Relaxed structures: TaNb3Sb4

In TaNb3Sb4, one Nb atom in 12 (site 2 of 4) was replaced by Ti, Zr or Mo. All runs used one cell of 32 atoms, in which the atoms and the lattice relaxed.

Ti substituting for Nb (site 2 of 4) in TaNb3Sb4 (Cm), 1 in 12, relaxed in PBE:
32
Lattice="-0.0001 -7.4882 -0.0004 -7.4598 -0.0001 -0.0005 -0.0008 3.7435 -12.283" pbc="T T T"
Nb -5.579 -1.883 -12.268
Ta -1.883 -1.861 -12.255
Ta -5.612 1.884 -12.275
Sb -3.722 -3.763 -11.255
Sb -0.011 -3.74 -11.279
Sb -7.452 -0.004 -11.28
Sb -3.741 0.019 -11.255
Nb -3.721 -1.872 -9.195
Nb -0.01 -1.872 -9.172
Nb -7.451 1.872 -9.193
Ti -3.74 1.872 -9.171
Sb -1.873 -3.763 -8.213
Sb -5.588 -3.748 -8.218
Sb -5.589 0.003 -8.213
Sb -1.873 0.019 -8.218
Nb -7.456 -3.74 -6.118
Nb -3.735 -3.741 -6.107
Nb -3.726 -0.004 -6.107
Nb -0.005 -0.005 -6.117
Sb -5.596 -5.621 -5.151
Sb -1.864 -5.613 -5.147
Sb -5.596 -1.868 -5.144
Sb -1.865 -1.877 -5.148
Nb -5.594 -3.752 -3.065
Ta -1.866 -3.743 -3.052
Ta -5.594 0.006 -3.052
Nb -1.866 -0.002 -3.065
Sb -3.726 -5.617 -2.077
Sb -0.004 -5.617 -2.063
Sb -7.456 -1.873 -2.089
Sb -3.733 -1.873 -2.073
Nb -1.848 -1.883 -0.003

Zr substituting for Nb (site 2 of 4) in TaNb3Sb4 (Cm), 1 in 12, relaxed in PBE:
32
Lattice="0 -7.5309 -0.0001 -7.4467 0 -0.0005 -0.0008 3.7652 -12.346" pbc="T T T"
Ta -1.853 -1.871 -12.342
Ta -5.597 1.894 -12.338
Sb -3.715 -3.742 -11.366
Sb -3.734 -0.023 -11.366
Sb -0.011 -3.773 -11.338
Sb -7.439 0.008 -11.338
Nb -3.715 -1.883 -9.255
Nb -0.01 -1.883 -9.248
Nb -7.439 1.883 -9.232
Zr -3.732 1.883 -9.231
Sb -5.611 -3.724 -8.232
Sb -1.837 -3.739 -8.227
Sb -5.612 -0.041 -8.228
Sb -1.837 -0.026 -8.232
Nb -7.443 -3.755 -6.111
Nb -3.728 -3.755 -6.129
Nb -3.719 -0.011 -6.129
Nb -0.005 -0.011 -6.111
Sb -5.58 -5.652 -5.172
Sb -1.868 -5.644 -5.167
Sb -5.58 -1.879 -5.15
Sb -1.868 -1.887 -5.154
Nb -5.582 -3.774 -3.084
Ta -1.863 -3.765 -3.07
Ta -5.582 0.008 -3.071
Nb -1.863 -0.002 -3.083
Sb -3.719 -5.649 -2.096
Sb -0.004 -5.649 -2.098
Sb -7.442 -1.883 -2.096
Sb -3.727 -1.883 -2.086
Nb -5.595 -5.659 -0.009
Nb -1.849 -1.894 -0.005

Mo substituting for Nb (site 2 of 4) in TaNb3Sb4 (Cm), 1 in 12, relaxed in PBE:
32
Lattice="-0.0001 -7.4681 -0.0003 -7.481 -0.0001 -0.0005 -0.0008 3.7336 -12.2307" pbc="T T T"
Nb -5.604 -1.877 -12.205
Ta -1.879 -1.857 -12.189
Ta -5.596 1.877 -12.198
Nb -1.889 1.857 -12.208
Sb -3.734 -3.745 -11.218
Sb -0.009 -3.734 -11.244
Sb -7.473 0 -11.244
Sb -3.751 0.011 -11.218
Nb -0.01 -1.867 -9.165
Nb -7.471 1.867 -9.163
Mo -3.75 1.867 -9.163
Nb -3.731 -1.867 -9.134
Sb -1.885 -3.765 -8.189
Sb -5.597 -3.748 -8.192
Sb -5.597 0.014 -8.188
Sb -1.884 0.03 -8.192
Nb -7.477 -3.747 -6.1
Nb -3.745 -3.736 -6.094
Nb -3.736 0.001 -6.094
Nb -0.004 0.013 -6.099
Sb -5.608 -5.606 -5.118
Sb -1.873 -5.597 -5.114
Sb -5.619 -1.863 -5.127
Sb -1.862 -1.872 -5.131
Nb -5.613 -3.736 -3.038
Ta -1.869 -3.727 -3.023
Ta -5.613 0.001 -3.022
Nb -1.869 -0.008 -3.038
Sb -3.736 -5.602 -2.057
Sb -0.005 -5.602 -2.054
Sb -7.478 -1.868 -2.053
Sb -3.745 -1.868 -2.069
